Computed properties of CsKCd2As2 (P-3m1)

The starting structure is a calculated one from the Alexandria database (agm004743932).

How was it computed?
VASP relaxed the cell in HSE06, with PBE PAW potentials (K_sv, As, Cd, Cs_sv), a 450 eV cutoff, Gaussian smearing of 0.02 eV, 25% exact exchange screened at 0.2 1/Å, and energies, forces and stresses corrected to twice the k-points along each axis by r2SCAN's change. That geometry also served for MS2 (GPAW). A copy was also relaxed with r2SCAN (VASP) and the machine-learned potential PET-OMat-S+D3(BJ).

Computing times, on virtual CPUs of a shared Intel Xeon server
Method | k-points | One run
HSE06 (VASP) | 4×4×2 | not given
r2SCAN (VASP) | 7×7×3 | not given
MS2 (GPAW) | 7×7×3 | 5.4 min on 2 CPUs
TASK (GPAW) | 7×7×3 | 3.7 min on 2 CPUs
r2SCANh (VASP) | 4×4×2 | not given
PET-OMat-S+D3(BJ) | n/a | under 1 s on 1 CPU
One run is the wall time to compute the 6-atom cell from scratch, at fixed geometry with those k-points, plus any analysis of its bands, orbitals and charges, which differs between methods. Semilocal runs correct the energies, forces and stresses of HSE06 (VASP) for a coarse k-mesh, and a single run's time leaves them out.

The HSE06 k-mesh is coarse, which can put its gap about 0.05 eV off.

What does the calculation predict?
Property | Method and value
Band gap (eV) | HSE06 gives 0.49, r2SCAN gives 0.21, MS2 gives 0.00
Formation energy (eV/atom) | HSE06 gives −0.474, r2SCAN gives −0.533, PET-OMat-S+D3(BJ) gives −0.362
Volume per atom (Å³) | HSE06 gives 32.87, r2SCAN gives 32.46, PET-OMat-S+D3(BJ) gives 31.98
Bulk modulus (GPa) | PET-OMat-S+D3(BJ) gives 27
Shear modulus (GPa) | PET-OMat-S+D3(BJ) gives 17
Debye temperature from elasticity (K) | PET-OMat-S+D3(BJ) gives 200

In HSE06 the valence edge is mainly As p; the conduction edge is mainly Cd s and As s. TASK in the program GPAW disagrees on the band gap, giving 0.79 eV.

What is known of its stability?
At 0 K, PBEsol in the program VASP finds no imaginary vibration at the zone centre.

Where are the atoms?
The crystal is trigonal, P-3m1 (No. 164), with a = 4.563 Å, c = 10.937 Å. Its sites are K 1b (0, 0, 1/2); As 2d (2/3, 1/3, 0.2661); Cd 2d (1/3, 2/3, 0.2706); Cs 1a (0, 0, 0).